Computed properties of InGa5BSb7 (R3m)

This crystal was built from InGa5BAs7 (R3m; itself made from GaAs by substitution) by replacing As by Sb.

We optimised the atoms and lattice with plane-wave r2SCAN in VASP, keeping the symmetry. For comparison we relaxed it with PBEsol (VASP) and the machine-learned potential PET-OMAD-S.

Computing times, on virtual CPUs of a shared Intel Xeon server
Method | k-points | One run
r2SCAN (VASP) | 9×9×9 | 6.8 min on 16 CPUs
PBEsol (VASP) | 9×9×9 | 3.9 min on 12 CPUs
HSE06 (VASP) | 5×5×5 | 3.5 h on 16 CPUs
PET-OMAD-S | n/a | under 1 s on 1 CPU
One run is the wall time to compute the 14-atom cell from scratch, at fixed geometry with those k-points, plus any analysis of its bands, orbitals and charges, which differs between methods.

The density of states is a broadened average over interpolated bands, and can be 20% or more from the value at the Fermi level itself.

The crystal is trigonal (R3m). Its primitive cell in POSCAR format:
InGa5BSb7
1.0
-2.1484 3.7211 0
2.1484 3.7211 0
-2.1484 -1.2404 -24.7225
B Ga Sb In
1 5 7 1
Direct
0.8542 0.2915 0.4373
0.0007 0.9987 0.998
0.2861 0.4279 0.1418
0.1445 0.7109 0.5664
0.4299 0.1402 0.7102
0.7153 0.5694 0.8542
0.9649 0.0702 0.1053
0.2505 0.499 0.2485
0.53 0.94 0.41
0.8234 0.3532 0.5298
0.1088 0.7824 0.6736
0.3942 0.2117 0.8175
0.6795 0.641 0.9614
0.5681 0.8639 0.2958

At 0 K, PET-OMAD-S finds no imaginary vibration in a supercell of 56 atoms.

Property | r2SCAN | PBEsol | PET-OMAD-S
Formation energy (eV/atom) | −0.057 | 0.049 | 0.041
Volume per atom (Å³) | 28.23 | 27.84 | 27.68
Bulk modulus (GPa) | n/a | n/a | 51
Density of states within 0.4 eV of E_F (states/eV per atom) | 0.05 | 0.08 | n/a

It has no band gap in r2SCAN.